Relaxed structures: NpIr2

In NpIr2, every Ir atom was replaced by Mn, Co or Pt. Each began in the structure of NpIr2, and the atoms and the lattice relaxed within its symmetry.

NpIr2 (Fd-3m), spin-polarized, relaxed in LDA (our DFT code):
{"group": "Fd-3m", "origin": 2, "cell": {"a": 7.403}, "sites": [["Ir", "16d", 0, 0, 0.5], ["Np", "8a", 0.125, 0.125, 0.125]]}

NpIr2 (Fd-3m), spin-polarized, relaxed in HSE06 (our DFT code):
{"group": "Fd-3m", "origin": 2, "cell": {"a": 7.569}, "sites": [["Ir", "16d", 0, 0, 0.5], ["Np", "8a", 0.125, 0.125, 0.125]]}

NpMn2 (Fd-3m), spin-polarized, unstable to distortion according to a learned potential, relaxed in LDA (our DFT code) (doubtful):
{"group": "Fd-3m", "origin": 2, "cell": {"a": 6.765}, "sites": [["Mn", "16d", 0, 0, 0.5], ["Np", "8a", 0.125, 0.125, 0.125]]}

NpCo2 (Fd-3m), relaxed in PBEsol (VASP):
{"group": "Fd-3m", "origin": 2, "cell": {"a": 6.732}, "sites": [["Co", "16d", 0, 0, 0.5], ["Np", "8a", 0.125, 0.125, 0.125]]}

NpCo2 (Fd-3m), relaxed in LDA (our DFT code):
{"group": "Fd-3m", "origin": 2, "cell": {"a": 6.68}, "sites": [["Co", "16d", 0, 0, 0.5], ["Np", "8a", 0.125, 0.125, 0.125]]}

NpCo2 (Fd-3m), relaxed in r2SCAN (our DFT code):
{"group": "Fd-3m", "origin": 2, "cell": {"a": 6.774}, "sites": [["Co", "16d", 0, 0, 0.5], ["Np", "8a", 0.125, 0.125, 0.125]]}

NpPt2 (Fd-3m), spin-polarized, relaxed in LDA (our DFT code):
{"group": "Fd-3m", "origin": 2, "cell": {"a": 7.525}, "sites": [["Np", "8a", 0.125, 0.125, 0.125], ["Pt", "16d", 0, 0, 0.5]]}

NpPt2 (Fd-3m), spin-polarized, relaxed in HSE06 (our DFT code):
{"group": "Fd-3m", "origin": 2, "cell": {"a": 7.707}, "sites": [["Np", "8a", 0.125, 0.125, 0.125], ["Pt", "16d", 0, 0, 0.5]]}
